Hexagonal GePbSSe from first principles

This crystal was derived from SnZnSSe (P-6m2; itself made from GaSe by substitution) by replacing Sn by Ge, then replacing Ge by Pb, then replacing Pb by Ge, then replacing Zn by Pb.

The geometry is from rev-vdW-DF2 (VASP, 500 eV cutoff) under symmetry constraints.

Computing times, on virtual CPUs of a shared server
Method | k-points | One run
rev-vdW-DF2 (VASP) | 10×10×2 | 4.2 min on 8 CPUs
HSE06 (VASP) | 6×6×1 | 9.4 min on 2 CPUs
One run is the wall time to compute the 8-atom cell from scratch, at fixed geometry with those k-points, plus any analysis of its bands, orbitals and charges, which differs between methods.

The cell's proportions changed by 32% as it relaxed. A machine-learned potential finds that this structure, once disturbed, distorts and gains at least 61 meV per atom. The formation energy's elemental references include the S8 molecule.

Property | rev-vdW-DF2
Formation energy (eV/atom) | −0.206
Volume per atom (Å³) | 32.08

It has no band gap in rev-vdW-DF2.

{"space_group": "P-6m2 (No. 187)", "abc_angstrom": [3.766, 3.766, 20.893], "angles": [90, 90, 120], "sites": [["S", "2i", 0.6667, 0.3333, 0.1475], ["Pb", "2i", 0.6667, 0.3333, 0.3299], ["Se", "2h", 0.3333, 0.6667, 0.4118], ["Ge", "2g", 0, 0, 0.0875]]}

Ge has 3 S at 2.51 Å; Pb has 3 Se at 2.77 Å.